Computed properties of BaIrGe2 (R-3m)

BaIrGe2 was built from SrIrGe2 (R-3m) by replacing Sr by Ba.

The geometry is from PBEsol (our DFT code, 420 eV cutoff) under symmetry constraints. Values from the hybrid HSE06 (our DFT code), the machine-learned potential MACE-MPA-0 and r2SCAN (VASP) follow a separate relaxation.

Computing times, on virtual CPUs of a shared AMD EPYC server
Method | k-points | One run
PBEsol (our DFT code) | 11×11×11 | 42 s on 1 CPU
OFR2 (VASP) | 11×11×11 | not given
r2SCAN (VASP) | 11×11×11 | not given
HSE06 (our DFT code) | 9×9×9 | 40 s on 6 CPUs
HSE12s (our DFT code) | 9×9×9 | 42 s on 6 CPUs
MACE-MPA-0 | n/a | under 1 s on 1 CPU
One run is the wall time to compute the 4-atom cell from scratch, at fixed geometry with those k-points, plus any analysis of its bands, orbitals and charges, which differs between methods.

HSE06 tends to make a metal's bands too wide and its moments too large, so a GGA is often nearer to measurement. The density of states is a broadened average over interpolated bands, and can be 20% or more from the value at the Fermi level itself.

Formation energy (eV/atom): PBEsol gives −0.558, HSE06 gives −0.577, MACE-MPA-0 gives −0.526, r2SCAN gives −0.595
Volume per atom (Å³): PBEsol gives 22.36, HSE06 gives 22.90, MACE-MPA-0 gives 23.66, r2SCAN gives 23.03
Bulk modulus (GPa): PBEsol gives 85, HSE06 gives 84, MACE-MPA-0 gives 78
Density of states at E_F (states/eV per atom): PBEsol gives 0.61, HSE06 gives 0.53, r2SCAN gives 0.60
Shear modulus (GPa): PBEsol gives 34, HSE06 gives 34, MACE-MPA-0 gives 21
Debye temperature from elasticity (K): PBEsol gives 233, HSE06 gives 234, MACE-MPA-0 gives 187

It has no band gap in PBEsol, and the states at the Fermi level are mainly Ge p and Ir d. It has none in HSE06 or HSE12s either.

At 0 K, PBEsol finds no imaginary vibration at the zone centre, though HSE06 finds it unstable, with imaginary vibration at the zone centre (down to 58i cm⁻¹).

The crystal is trigonal (R-3m). Its primitive cell in fractional coordinates:
a, b, c = 4.197, 4.197, 6.345 Å; α, β, γ = 109.31°, 90°, 60°
Ge 0.2098 0.5803 0.3705
Ge 0.7902 0.4197 0.6295
Ba 0 0 0
Ir 0.5 0 0.5